HfCo3B2 (R-3m)

The starting structure is Materials Project mp-1106407.

Method
VASP relaxed the atoms and the lattice in PBE, with PBE PAW potentials (B, Co, Hf_pv), a 520 eV cutoff, Gaussian smearing of 0.1 eV and 5×5×5 k-points along the computed cell's own vectors. The spins are collinear and spin–orbit coupling is left out, so no moment has an orbital part. An atom's moment is the part within a sphere round it, so the atoms' moments needn't add up to the cell's.

Computing times, on virtual CPUs of a shared Intel Xeon server
Method | k-points | Work | Runs | Total CPU time
PBE (VASP) | 5×5×5 | 1 cell of 18 atoms, relaxed | 4 | 62 min
A total includes any relaxation, mostly from another method's geometry, and further runs for band edges, spin states, other properties or references, whose cells and meshes can differ.

The PBE formation energy is against the pure elements, each relaxed by the same method, and has no fitted corrections. In a test on known compounds, such values lay typically 0.05 eV per atom from measured enthalpies, and over 0.18 in one case of ten. It doesn't show whether the crystal is stable against other compounds.

Structure
The crystal is trigonal, R-3m (No. 166, hexagonal axes), with a = 8.350 Å, c = 9.040 Å. These and the sites are of the conventional cell, and the computed one has 18 atoms.

Element | Site | Position | Spin moment in PBE (μB)
B | 18f | 0, 0.3779, 0 | 0.00
Co | 9d | 0, 1/2, 1/2 | 0.00
Co | 18h | 0.1674, 0.3349, 0.1377 | 0.00
Hf | 3a | 0, 0, 0 | 0.00
Hf | 6c | 0, 0, 0.3297 | 0.00

Results
Net spin moment of the 18-atom cell: PBE gives 0.00 μB
Formation energy: PBE gives −0.601 eV/atom
Volume: PBE gives 10.11 Å³ per atom

In PBE the state given has no atom with a moment of 0.1 μB or more, and no gap or one of under 0.1 eV. Its spins started with sizes of 2.5 μB on Co. The crystal was first relaxed from a start with parallel spins, and two other patterns of signs were then tried at that geometry. Both ended with much the same moments as the first. An order that wasn't tried may lie lower. The relaxation kept the symmetry of the atoms and their starting spins. Any distortions of under 0.02 Å were then averaged out.

Experiment
The measured lattice constant a is 8.3815 Å (Aras et al., 2026), while PBE gives 8.350 Å. The measured lattice constant c is 9.114 Å (Aras et al., 2026), while PBE gives 9.040 Å.